Re4S3Se2Te3 (P3m1)

This crystal was built from Mo4S3Se2Te3 (P3m1; itself made from MoS2 by substitution) by replacing Mo by Re.

Structure relaxed by PBE+D3(BJ) in the program VASP.

Computing times, on virtual CPUs of a shared server
Method | k-points | One run
PBE+D3(BJ) (VASP) | 10×10×1 | not given
rSCAN (GPAW) | 10×10×1 | 6.3 min on 4 CPUs
One run is the wall time to compute the 12-atom cell from scratch, at fixed geometry with those k-points, plus any analysis of its bands, orbitals and charges, which differs between methods.

A machine-learned potential finds that this structure, once disturbed, distorts and gains at least 55 meV per atom. The density of states is a broadened average over interpolated bands, and can be 20% or more from the value at the Fermi level itself. The formation energy's elemental references include the S8 molecule.

Formation energy (eV/atom): PBE+D3(BJ) gives −0.075
Volume per atom (Å³): PBE+D3(BJ) gives 19.83
Density of states within 0.4 eV of E_F (states/eV per atom): PBE+D3(BJ) gives 0.76

It has no band gap in PBE+D3(BJ), and the states at the Fermi level are mainly Re d.

The crystal is trigonal (P3m1). Its primitive cell in extended XYZ format, in Å:
12
Lattice="3.2837 0 0 -1.6418 2.8437 0 0 0 25.4878" pbc="T T T"
S 0 0 8.132
S 1.642 0.948 17.494
S 1.642 0.948 14.565
Se 0 0 20.35
Se 0 0 23.684
Re 0 0 3.187
Re 1.642 0.948 9.539
Re 0 0 16.034
Re 1.642 0.948 22.012
Te 1.642 0.948 5.112
Te 0 0 11.581
Te 1.642 0.948 1.236